Relaxed structures: TiRhAs

The outermost plane of As on both faces of a (110) film of TiRhAs was replaced by P, Sb or Bi. The film has 12 atoms in its cell. They relaxed, at the in-plane lattice that an earlier step gave it.

A (110) film of TiRhAs, about 8 Å thick (on the ordered crystal's own axes), relaxed in PBEsol (VASP):
12
Lattice="5.8244 0 0 0 4.1185 0 0 0 19.1777" pbc="T T F"
As 0.105 2.059 6.403
Rh 4.329 0 6.601
Ti 2.88 2.059 6.6
Ti 5.798 0 8.493
As 2.883 0 8.569
Rh 1.478 2.059 8.588
Rh 4.39 0 10.589
As 5.796 2.059 10.608
Ti 2.886 2.059 10.685
Ti 5.792 0 12.577
Rh 1.417 2.059 12.577
As 3.018 0 12.775

A (110) film of TiRhAs, about 8 Å thick (on the ordered crystal's own axes), relaxed in r2SCAN (GPAW):
12
Lattice="5.8244 0 0 0 4.1185 0 0 0 19.1777" pbc="T T F"
As 0.14 2.059 6.344
Rh 4.316 0 6.552
Ti 2.864 2.059 6.565
As 2.89 0 8.549
Ti 5.79 0 8.471
Rh 1.474 2.059 8.591
Rh 4.386 0 10.586
As 5.802 2.059 10.629
Ti 2.878 2.059 10.707
Ti 5.776 0 12.613
Rh 1.404 2.059 12.625
As 3.052 0 12.833

A (110) film of TiRhAs, about 8 Å thick (on the ordered crystal's own axes), with P for the outermost As, relaxed in PBEsol (VASP):
12
Lattice="5.8244 0 0 0 4.1185 0 0 0 19.3693" pbc="T T F"
Rh 4.375 0 6.733
Ti 2.903 2.059 6.673
P 5.773 2.059 6.722
Ti 0.022 0 8.618
Rh 1.492 2.059 8.642
As 2.907 0 8.672
Rh 4.404 0 10.727
As 5.82 2.059 10.697
Ti 2.934 2.059 10.751
P 2.861 0 12.647
Rh 1.463 2.059 12.637
Ti 5.815 0 12.696

A (110) film of TiRhAs, about 8 Å thick (on the ordered crystal's own axes), with P for the outermost As, relaxed in r2SCAN (GPAW):
12
Lattice="5.8244 0 0 0 4.1185 0 0 0 19.3693" pbc="T T F"
P 0.101 2.059 6.608
Ti 2.822 2.059 6.646
Rh 4.336 0 6.654
As 2.912 0 8.642
Ti 5.814 0 8.558
Rh 1.489 2.059 8.68
Rh 4.401 0 10.689
As 0 2.059 10.727
Ti 2.901 2.059 10.811
Ti 5.734 0 12.724
Rh 1.424 2.059 12.715
P 3.013 0 12.761

A (110) film of TiRhAs, about 8 Å thick (on the ordered crystal's own axes), with Sb for the outermost As, relaxed in PBEsol (VASP):
12
Lattice="5.8244 0 0 0 4.1185 0 0 0 19.3693" pbc="T T F"
Sb 0.167 2.059 6.22
Rh 4.314 0 6.689
Ti 2.944 2.059 6.706
Ti 5.758 0 8.619
As 2.849 0 8.669
Rh 1.441 2.059 8.671
Rh 4.353 0 10.699
Ti 2.846 2.059 10.75
As 5.762 2.059 10.7
Ti 0.032 0 12.664
Rh 1.402 2.059 12.68
Sb 3.079 0 13.15

A (110) film of TiRhAs, about 8 Å thick (on the ordered crystal's own axes), with Sb for the outermost As, relaxed in r2SCAN (GPAW):
12
Lattice="5.8244 0 0 0 4.1185 0 0 0 19.3693" pbc="T T F"
Sb 0.181 2.059 6.151
Rh 4.318 0 6.653
Ti 2.942 2.059 6.672
Ti 5.747 0 8.605
As 2.854 0 8.651
Rh 1.431 2.059 8.659
Rh 4.344 0 10.71
As 5.767 2.059 10.718
Ti 2.835 2.059 10.764
Ti 0.03 0 12.698
Rh 1.406 2.059 12.716
Sb 3.093 0 13.219

A (110) film of TiRhAs, about 8 Å thick (on the ordered crystal's own axes), with Bi for the outermost As, relaxed in PBEsol (VASP):
12
Lattice="5.8244 0 0 0 4.1185 0 0 0 19.3693" pbc="T T F"
Bi 0.213 2.059 6.04
Rh 4.295 0 6.695
Ti 2.973 2.059 6.733
Ti 5.745 0 8.629
As 2.826 0 8.679
Rh 1.421 2.059 8.668
Rh 4.334 0 10.701
Ti 2.832 2.059 10.74
As 5.739 2.059 10.69
Ti 0.061 0 12.636
Rh 1.382 2.059 12.674
Bi 3.125 0 13.33

A (110) film of TiRhAs, about 8 Å thick (on the ordered crystal's own axes), with Bi for the outermost As, relaxed in r2SCAN (GPAW):
12
Lattice="5.8244 0 0 0 4.1185 0 0 0 19.3693" pbc="T T F"
Bi 0.222 2.059 5.962
Rh 4.303 0 6.661
Ti 2.97 2.059 6.696
Ti 5.733 0 8.619
As 2.833 0 8.658
Rh 1.412 2.059 8.655
Rh 4.324 0 10.715
As 5.745 2.059 10.711
Ti 2.821 2.059 10.75
Ti 0.058 0 12.673
Rh 1.391 2.059 12.708
Bi 3.134 0 13.407
